Relaxed structures: ZrTiGe2

In ZrTiGe2, every Ge atom was replaced by C or Si. Each began in the structure of ZrTiGe2, and the atoms and the lattice relaxed within its symmetry.

ZrTiSi2 (Pmmn), unstable to distortion according to a learned potential, relaxed in PBEsol (Quantum ESPRESSO):
{"group": "Pmmn", "origin": 2, "cell": {"a": 3.669, "b": 7.447, "c": 4.74}, "sites": [["Si", "4e", 0.25, 0.5108, 0.6895], ["Ti", "2a", 0.25, 0.25, 0.3144], ["Zr", "2b", 0.25, 0.75, 0.1772]]}

ZrTiSi2 (Pmmn), held on the lattice of ZrTiGe2, relaxed in PBEsol (Quantum ESPRESSO):
{"group": "Pmmn", "origin": 2, "cell": {"a": 3.783, "b": 7.461, "c": 4.87}, "sites": [["Si", "4e", 0.25, 0.5115, 0.6879], ["Ti", "2a", 0.25, 0.25, 0.3166], ["Zr", "2b", 0.25, 0.75, 0.1777]]}
